Relaxed structures: Sr3Fe2O6

In Sr3Fe2O6, every Sr atom was replaced by Ca or Ba. Each began in the structure of Sr3Fe2O6, and the atoms and the lattice relaxed within its symmetry.

Sr3Fe2O6 (I4/mmm), spin-polarized, relaxed in LDA (VASP):
{"group": "I4/mmm", "cell": {"a": 3.742, "c": 19.746}, "sites": [["Fe", "4e", 0, 0, 0.0963], ["O", "4e", 0, 0, 0.1949], ["O", "8g", 0, 0.5, 0.086], ["Sr", "2b", 0, 0, 0.5], ["Sr", "4e", 0, 0, 0.3181]]}

Ca3Fe2O6 (I4/mmm), held on the lattice of Sr3Fe2O6, spin-polarized, relaxed in LDA (VASP):
{"group": "I4/mmm", "cell": {"a": 3.742, "c": 19.746}, "sites": [["Ca", "2b", 0, 0, 0.5], ["Ca", "4e", 0, 0, 0.3159], ["Fe", "4e", 0, 0, 0.0961], ["O", "4e", 0, 0, 0.1973], ["O", "8g", 0, 0.5, 0.0834]]}
